Monoclinic Cu2InBi2 from first principles

Cu2InBi2 was modelled from Au2InBi2 (P21/m) by replacing Au by Cu.

We optimised the atoms and lattice with plane-wave PBEsol in GPAW, keeping the symmetry. For comparison we relaxed it with the machine-learned potential PET-OMat-S.

Computing times, on virtual CPUs of a shared Intel Xeon server
Method | k-points | One run
PBEsol (GPAW) | 5×7×3 | 2.3 min on 6 CPUs
r2SCAN (VASP) | 5×7×3 | not given
PET-OMat-S | n/a | under 1 s on 1 CPU
One run is the wall time to compute the 10-atom cell from scratch, at fixed geometry with those k-points, plus any analysis of its bands, orbitals and charges, which differs between methods.

In a related crystal, the density of states at E_F still moved on a denser k-mesh. The density of states is a broadened average over interpolated bands, and can be 20% or more from the value at the Fermi level itself.

data_Cu2InBi2
_symmetry_space_group_name_H-M 'P21/m'
_symmetry_Int_Tables_number 11
_cell_length_a 5.498
_cell_length_b 4.287
_cell_length_c 9.466
_cell_angle_alpha 90
_cell_angle_beta 91.91
_cell_angle_gamma 90
loop_
_atom_site_label
_atom_site_fract_x
_atom_site_fract_y
_atom_site_fract_z
In1 0.0956 0.25 0.2942
Cu1 0.1446 0.75 0.467
Cu2 0.2373 0.75 0.1585
Bi1 0.3758 0.25 0.6251
Bi2 0.2581 0.25 0.9723

Property | PBEsol | PET-OMat-S
Formation energy (eV/atom) | 0.103 | 0.125
Volume per atom (Å³) | 22.30 | 23.41
Bulk modulus (GPa) | n/a | 54
Density of states at E_F (states/eV per atom) | 0.37 | n/a

It has no band gap in PBEsol, and the states at the Fermi level are mainly Bi p and Cu d.

At 0 K, PET-OMat-S finds no imaginary vibration in a supercell of 80 atoms. In PBEsol it is unstable against its elements.